Relaxed structures: K2HgGeI6

In K2HgGeI6, one Hg atom in 4 was replaced by Cd, Au or Bi. All runs used one cell of 40 atoms, in which the atoms and the lattice relaxed.

K2HgGeI6 (R3), relaxed in r2SCAN:
{"group": "R3", "cell": {"a": 8.307, "c": 23.197}, "sites": [["Ge", "3a", 0, 0, 0.2263], ["Hg", "3a", 0, 0, 0.7721], ["I", "9b", 0.017, 0.6051, 0.951], ["I", "9b", 0.0573, 0.3537, 0.7791], ["K", "3a", 0, 0, 0.5159], ["K", "3a", 0, 0, 0.9978]]}

K2HgGeI6 (R3), relaxed in PBEsol:
{"group": "R3", "cell": {"a": 8.197, "c": 21.8}, "sites": [["Ge", "3a", 0, 0, 0.226], ["Hg", "3a", 0, 0, 0.7685], ["I", "9b", 0.0082, 0.5884, 0.9554], ["I", "9b", 0.0811, 0.3639, 0.7817], ["K", "3a", 0, 0, 0.5096], ["K", "3a", 0, 0, 0.9872]]}

Cd substituting for Hg in K2HgGeI6 (R3), 1 in 4, relaxed in r2SCAN:
{"group": "R3", "cell": {"a": 16.647, "c": 22.039}, "sites": [["Cd", "3a", 0, 0, 0.73], ["Ge", "3a", 0, 0, 0.2204], ["Ge", "9b", 0.0045, 0.5058, 0.2299], ["Hg", "9b", 0.0109, 0.5164, 0.7724], ["I", "9b", 0.0074, 0.8607, 0.1018], ["I", "9b", 0.0104, 0.8133, 0.4466], ["I", "9b", 0.0305, 0.6695, 0.6168], ["I", "9b", 0.0366, 0.3696, 0.1239], ["I", "9b", 0.0446, 0.1638, 0.6289], ["I", "9b", 0.1297, 0.4477, 0.6275], ["I", "9b", 0.1575, 0.0259, 0.2806], ["I", "9b", 0.1691, 0.1273, 0.7911], ["K", "3a", 0, 0, 0.5104], ["K", "3a", 0, 0, 0.9543], ["K", "9b", 0.0077, 0.4998, 0.5099], ["K", "9b", 0.1627, 0.339, 0.3357]]}

Cd substituting for Hg in K2HgGeI6 (R3), 1 in 4, relaxed in PBEsol:
{"group": "R3", "cell": {"a": 16.399, "c": 20.935}, "sites": [["Cd", "3a", 0, 0, 0.7204], ["Ge", "3a", 0, 0, 0.2216], ["Ge", "9b", 0.1633, 0.8252, 0.56], ["Hg", "9b", 0.0117, 0.5174, 0.7695], ["I", "9b", 0.0027, 0.2893, 0.4605], ["I", "9b", 0.0045, 0.7035, 0.9529], ["I", "9b", 0.0111, 0.8703, 0.1041], ["I", "9b", 0.0156, 0.8088, 0.4486], ["I", "9b", 0.0507, 0.1643, 0.6305], ["I", "9b", 0.1275, 0.4492, 0.632], ["I", "9b", 0.1616, 0.0309, 0.2857], ["I", "9b", 0.1683, 0.1218, 0.797], ["K", "3a", 0, 0, 0.5038], ["K", "3a", 0, 0, 0.9421], ["K", "9b", 0.0068, 0.4959, 0.505], ["K", "9b", 0.1651, 0.343, 0.3283]]}

Au substituting for Hg in K2HgGeI6 (R3), 1 in 4, relaxed in r2SCAN:
{"group": "R3", "cell": {"a": 16.611, "c": 22.403}, "sites": [["Au", "3a", 0, 0, 0.7921], ["Ge", "3a", 0, 0, 0.2214], ["Ge", "9b", 0.0001, 0.5084, 0.2272], ["Hg", "9b", 0.0066, 0.5119, 0.7698], ["I", "9b", 0.0027, 0.6985, 0.9487], ["I", "9b", 0.004, 0.2986, 0.4532], ["I", "9b", 0.011, 0.8616, 0.103], ["I", "9b", 0.013, 0.8137, 0.4413], ["I", "9b", 0.0598, 0.171, 0.6228], ["I", "9b", 0.1314, 0.4484, 0.6235], ["I", "9b", 0.1546, 0.0174, 0.2801], ["I", "9b", 0.1772, 0.1376, 0.7934], ["K", "3a", 0, 0, 0.5089], ["K", "3a", 0, 0, 0.9731], ["K", "9b", 0.0023, 0.494, 0.5108], ["K", "9b", 0.1707, 0.3539, 0.3312]]}

Au substituting for Hg in K2HgGeI6 (R3), 1 in 4, relaxed in PBEsol:
{"group": "R3", "cell": {"a": 16.362, "c": 21.049}, "sites": [["Au", "3a", 0, 0, 0.7891], ["Ge", "3a", 0, 0, 0.2196], ["Ge", "9b", 0.0029, 0.5104, 0.2277], ["Hg", "9b", 0.0069, 0.5184, 0.7675], ["I", "9b", 0.0016, 0.285, 0.4609], ["I", "9b", 0.0084, 0.701, 0.9491], ["I", "9b", 0.0123, 0.8687, 0.1029], ["I", "9b", 0.0213, 0.8138, 0.4419], ["I", "9b", 0.0677, 0.1671, 0.6309], ["I", "9b", 0.1266, 0.4436, 0.6304], ["I", "9b", 0.1609, 0.0278, 0.2828], ["I", "9b", 0.1818, 0.1308, 0.7938], ["K", "3a", 0, 0, 0.507], ["K", "3a", 0, 0, 0.9588], ["K", "9b", 0.0081, 0.4937, 0.5028], ["K", "9b", 0.1633, 0.3546, 0.3213]]}

Bi substituting for Hg in K2HgGeI6 (R3), 1 in 4, spin-polarized, relaxed in r2SCAN:
{"group": "R3", "cell": {"a": 16.673, "c": 22.494}, "sites": [["Bi", "3a", 0, 0, 0.7144], ["Ge", "3a", 0, 0, 0.2228], ["Ge", "9b", 0.1653, 0.8228, 0.5574], ["Hg", "9b", 0.0084, 0.5096, 0.7726], ["I", "9b", 0.0045, 0.3044, 0.4515], ["I", "9b", 0.0081, 0.8121, 0.4476], ["I", "9b", 0.0103, 0.8602, 0.1064], ["I", "9b", 0.0362, 0.6682, 0.6172], ["I", "9b", 0.0455, 0.1694, 0.6266], ["I", "9b", 0.1326, 0.4535, 0.6231], ["I", "9b", 0.1564, 0.0224, 0.2811], ["I", "9b", 0.1725, 0.1265, 0.7954], ["K", "3a", 0, 0, 0.5129], ["K", "3a", 0, 0, 0.98], ["K", "9b", 0.0067, 0.5004, 0.5117], ["K", "9b", 0.1694, 0.8291, 0.3362]]}

Bi substituting for Hg in K2HgGeI6 (R3), 1 in 4, spin-polarized, relaxed in PBEsol:
{"group": "R3", "cell": {"a": 16.46, "c": 21.589}, "sites": [["Bi", "3a", 0, 0, 0.7125], ["Ge", "3a", 0, 0, 0.2239], ["Ge", "9b", 0.1664, 0.8235, 0.5562], ["Hg", "9b", 0.0092, 0.5056, 0.7708], ["I", "9b", 0.0094, 0.8039, 0.4524], ["I", "9b", 0.0121, 0.3044, 0.4526], ["I", "9b", 0.0184, 0.8737, 0.1086], ["I", "9b", 0.0412, 0.6673, 0.6224], ["I", "9b", 0.0441, 0.1686, 0.624], ["I", "9b", 0.127, 0.4524, 0.6253], ["I", "9b", 0.1601, 0.0301, 0.2867], ["I", "9b", 0.1724, 0.1265, 0.7961], ["K", "3a", 0, 0, 0.5041], ["K", "3a", 0, 0, 0.9651], ["K", "9b", 0.0021, 0.4997, 0.5094], ["K", "9b", 0.1659, 0.8278, 0.3303]]}
